Relaxed structures: MnGaAl

In MnGaAl, one Al atom in 12 (site 1 of 2) was replaced by Zn or Sn. All runs used one cell of 36 atoms, in which the atoms and the lattice relaxed.

Zn substituting for Al (site 1 of 2) in MnGaAl (Amm2), 1 in 12, spin-polarized, relaxed in PBEsol:
{"group": "Imm2", "cell": {"a": 8.41, "b": 15.659, "c": 8.417}, "sites": [["Al", "2b", 0, 0.5, 0.2482], ["Al", "4c", 0.249, 0, 0.5072], ["Al", "4d", 0, 0.167, 0.2476], ["Al", "4d", 0, 0.3328, 0.7479], ["Al", "8e", 0.2499, 0.3333, 0.5032], ["Ga", "2a", 0, 0, 0.252], ["Ga", "2b", 0, 0.5, 0.7522], ["Ga", "4c", 0.2492, 0, 0.9912], ["Ga", "4d", 0, 0.1645, 0.752], ["Ga", "4d", 0, 0.3332, 0.2521], ["Ga", "8e", 0.2498, 0.3333, 0.9938], ["Mn", "4d", 0, 0.0822, 0.0016], ["Mn", "4d", 0, 0.0846, 0.4978], ["Mn", "4d", 0, 0.2487, 0.5003], ["Mn", "4d", 0, 0.2508, 0.9996], ["Mn", "4d", 0, 0.4158, 0.0004], ["Mn", "4d", 0, 0.4178, 0.5], ["Zn", "2a", 0, 0, 0.7473]]}

Zn substituting for Al (site 1 of 2) in MnGaAl (Amm2), 1 in 12, spin-polarized, relaxed in r2SCAN (doubtful):
{"group": "Imm2", "cell": {"a": 8.611, "b": 15.781, "c": 8.618}, "sites": [["Al", "2b", 0, 0.5, 0.2488], ["Al", "4c", 0.2493, 0, 0.5075], ["Al", "4d", 0, 0.1674, 0.2482], ["Al", "4d", 0, 0.3326, 0.7484], ["Al", "8e", 0.2499, 0.3331, 0.5055], ["Ga", "2a", 0, 0, 0.2517], ["Ga", "2b", 0, 0.5, 0.7517], ["Ga", "4c", 0.2493, 0, 0.9901], ["Ga", "4d", 0, 0.165, 0.7517], ["Ga", "4d", 0, 0.3332, 0.2517], ["Ga", "8e", 0.2498, 0.3331, 0.991], ["Mn", "4d", 0, 0.083, 0.0016], ["Mn", "4d", 0, 0.0847, 0.4983], ["Mn", "4d", 0, 0.2493, 0.5004], ["Mn", "4d", 0, 0.2507, 0.9998], ["Mn", "4d", 0, 0.4159, 0.0006], ["Mn", "4d", 0, 0.4172, 0.5], ["Zn", "2a", 0, 0, 0.748]]}

Sn substituting for Al (site 1 of 2) in MnGaAl (Amm2), 1 in 12, spin-polarized, relaxed in PBEsol:
{"group": "Imm2", "cell": {"a": 8.418, "b": 15.752, "c": 8.454}, "sites": [["Al", "2b", 0, 0.5, 0.2478], ["Al", "4c", 0.2487, 0.5, 0.9912], ["Al", "4d", 0, 0.168, 0.248], ["Al", "4d", 0, 0.3353, 0.7479], ["Al", "8e", 0.2494, 0.3332, 0.5023], ["Ga", "2a", 0, 0, 0.2516], ["Ga", "2b", 0, 0.5, 0.7519], ["Ga", "4c", 0.2486, 0.5, 0.5065], ["Ga", "4d", 0, 0.1724, 0.752], ["Ga", "4d", 0, 0.3342, 0.2521], ["Ga", "8e", 0.2494, 0.3332, 0.9951], ["Mn", "4d", 0, 0.0843, 0.0029], ["Mn", "4d", 0, 0.0861, 0.4966], ["Mn", "4d", 0, 0.2495, 0.4998], ["Mn", "4d", 0, 0.2514, 0.0005], ["Mn", "4d", 0, 0.4161, 0.9997], ["Mn", "4d", 0, 0.4179, 0.5002], ["Sn", "2a", 0, 0, 0.7478]]}

Sn substituting for Al (site 1 of 2) in MnGaAl (Amm2), 1 in 12, spin-polarized, relaxed in r2SCAN (doubtful):
{"group": "Imm2", "cell": {"a": 8.625, "b": 15.841, "c": 8.666}, "sites": [["Al", "2b", 0, 0.5, 0.2481], ["Al", "4c", 0.2478, 0.5, 0.9955], ["Al", "4d", 0, 0.1685, 0.2483], ["Al", "4d", 0, 0.3352, 0.7482], ["Al", "8e", 0.2494, 0.3329, 0.5053], ["Ga", "2a", 0, 0, 0.2514], ["Ga", "2b", 0, 0.5, 0.7518], ["Ga", "4c", 0.2477, 0.5, 0.5028], ["Ga", "4d", 0, 0.1726, 0.7518], ["Ga", "4d", 0, 0.3342, 0.2518], ["Ga", "8e", 0.2493, 0.333, 0.9913], ["Mn", "4d", 0, 0.0841, 0.0042], ["Mn", "4d", 0, 0.0858, 0.4954], ["Mn", "4d", 0, 0.2497, 0.5002], ["Mn", "4d", 0, 0.2512, 0.0003], ["Mn", "4d", 0, 0.4158, 0.0001], ["Mn", "4d", 0, 0.4173, 0.5001], ["Sn", "2a", 0, 0, 0.7481]]}
